Relaxed structures: MnSe

In MnSe, one Se atom in 14 was replaced by P, Te or I. All runs used one cell of 28 atoms, in which the atoms and the lattice relaxed.

P substituting for Se in MnSe (R-3m), 1 in 14, spin-polarized, relaxed in PBEsol (GPAW):
{"group": "R-3", "cell": {"a": 9.859, "c": 18.042}, "sites": [["Mn", "6c", 0, 0, 0.2444], ["Mn", "18f", 0.0381, 0.8207, 0.9268], ["Mn", "18f", 0.0553, 0.8107, 0.4186], ["P", "3a", 0, 0, 0], ["Se", "3b", 0, 0, 0.5], ["Se", "18f", 0.0399, 0.803, 0.1653], ["Se", "18f", 0.0479, 0.8141, 0.6669]]}

Te substituting for Se in MnSe (R-3m), 1 in 14, spin-polarized, relaxed in PBEsol (GPAW):
{"group": "R-3", "cell": {"a": 9.974, "c": 18.358}, "sites": [["Mn", "6c", 0, 0, 0.2552], ["Mn", "18f", 0.044, 0.811, 0.4143], ["Mn", "18f", 0.0579, 0.808, 0.9095], ["Se", "3b", 0, 0, 0.5], ["Se", "18f", 0.0475, 0.8063, 0.6665], ["Se", "18f", 0.0553, 0.8155, 0.1676], ["Te", "3a", 0, 0, 0]]}

I substituting for Se in MnSe (R-3m), 1 in 14, spin-polarized, relaxed in PBEsol (GPAW):
{"group": "R3", "cell": {"a": 9.935, "c": 18.445}, "sites": [["I", "3a", 0, 0, 0.1071], ["Mn", "3a", 0, 0, 0.3671], ["Mn", "3a", 0, 0, 0.8472], ["Mn", "9b", 0.0421, 0.8091, 0.5233], ["Mn", "9b", 0.0659, 0.6, 0.6811], ["Mn", "9b", 0.1326, 0.3993, 0.8666], ["Mn", "9b", 0.1424, 0.4336, 0.3577], ["Se", "3a", 0, 0, 0.6071], ["Se", "9b", 0.0468, 0.8029, 0.7723], ["Se", "9b", 0.0579, 0.8232, 0.2718], ["Se", "9b", 0.1363, 0.4228, 0.1086], ["Se", "9b", 0.1565, 0.4319, 0.6091]]}

I substituting for Se in MnSe (R-3m), 1 in 14, spin-polarized, relaxed in r2SCAN (VASP):
{"group": "R3", "cell": {"a": 10.171, "c": 19.004}, "sites": [["I", "3a", 0, 0, 0.1071], ["Mn", "3a", 0, 0, 0.3597], ["Mn", "3a", 0, 0, 0.8549], ["Mn", "9b", 0.0438, 0.8091, 0.5238], ["Mn", "9b", 0.0558, 0.7946, 0.0179], ["Mn", "9b", 0.1273, 0.4038, 0.8625], ["Mn", "9b", 0.1424, 0.4312, 0.3578], ["Se", "3a", 0, 0, 0.6073], ["Se", "9b", 0.0463, 0.8071, 0.7739], ["Se", "9b", 0.0531, 0.8171, 0.2713], ["Se", "9b", 0.1408, 0.4274, 0.1069], ["Se", "9b", 0.1503, 0.4304, 0.6095]]}
